TaZr2S2Se4 (P3m1)

TaZr2S2Se4 was derived from TaMo2S2Se4 (P3m1) by replacing Mo by Zr.

Method
VASP relaxed the cell in r2SCAN+D3(BJ), with PBE PAW potentials (S, Se, Zr_sv, Ta_pv), a 450 eV cutoff, Gaussian smearing of 0.1 eV. A copy was also relaxed with rev-vdW-DF2 (VASP).

Computing times, on virtual CPUs of a shared Intel Xeon server
Method | k-points | One run
r2SCAN+D3(BJ) (VASP) | 11×11×2 | not given
r2SCAN+D3(BJ) (GPAW) | 11×11×2 | 3.6 min on 4 CPUs
rev-vdW-DF2 (VASP) | 11×11×2 | not given
r2SCAN-L (VASP) | 11×11×2 | not given
r2SCAN+rVV10 (VASP) | 11×11×2 | not given
One run is the wall time to compute the 9-atom cell from scratch, at fixed geometry with those k-points, plus any analysis of its bands, orbitals and charges, which differs between methods.

A machine-learned potential finds that this structure, once disturbed, distorts and gains at least 11 meV per atom. The formation energy's elemental references include the S8 molecule. The density of states is a broadened average over interpolated bands, and can be 20% or more from the value at the Fermi level itself.

Properties
Property | r2SCAN+D3(BJ) | rev-vdW-DF2
Formation energy (eV/atom) | −1.276 | −1.137
Volume per atom (Å³) | 23.90 | 23.54
Density of states at E_F (states/eV per atom) | 0.38 | 0.41

It has no band gap in r2SCAN+D3(BJ), and the states at the Fermi level are mainly Ta d.

Structure
The crystal is trigonal, P3m1 (No. 156), with a = 3.553 Å, c = 19.678 Å. Its sites are S 1b (1/3, 2/3, 0.0754), 1b (1/3, 2/3, 0.9242); Se 1a (0, 0, 0.5928), 1a (0, 0, 0.7667), 1b (1/3, 2/3, 0.2575), 1b (1/3, 2/3, 0.4315); Zr 1a (0, 0, 0.3444), 1b (1/3, 2/3, 0.6798); Ta 1a (0, 0, 0.0000).